Relaxed structures: WSe2

In a sheet of WSe2, a fraction x of the Se atoms was replaced by S. Every composition used one cell of 9 atoms with 6 of these sites, and the atoms and the in-plane lattice relaxed.

A sheet of W3Se5S, relaxed in PBEsol (VASP):
9
Lattice="4.8748 -2.8144 0 0 5.6289 0 0 0 16.3184" pbc="T T F"
Se 3.25 -1.876 6.455
Se 0 3.753 6.455
S 1.625 0.938 6.623
W 1.625 -0.916 8.139
W 0.019 1.865 8.139
W 3.231 1.865 8.139
Se 3.25 -1.876 9.814
Se 0 3.753 9.814
Se 1.625 0.938 9.853

A sheet of WSeS, relaxed in PBEsol (VASP):
9
Lattice="4.8077 -2.7757 0 0 5.5515 0 0 0 16.2565" pbc="T T F"
Se 0 3.701 6.378
S 3.205 -1.85 6.584
S 1.603 0.925 6.584
W 0 1.851 8.109
W 3.206 1.85 8.109
W 1.602 4.626 8.109
S 0 3.701 9.625
Se 3.205 -1.85 9.828
Se 1.603 0.925 9.828
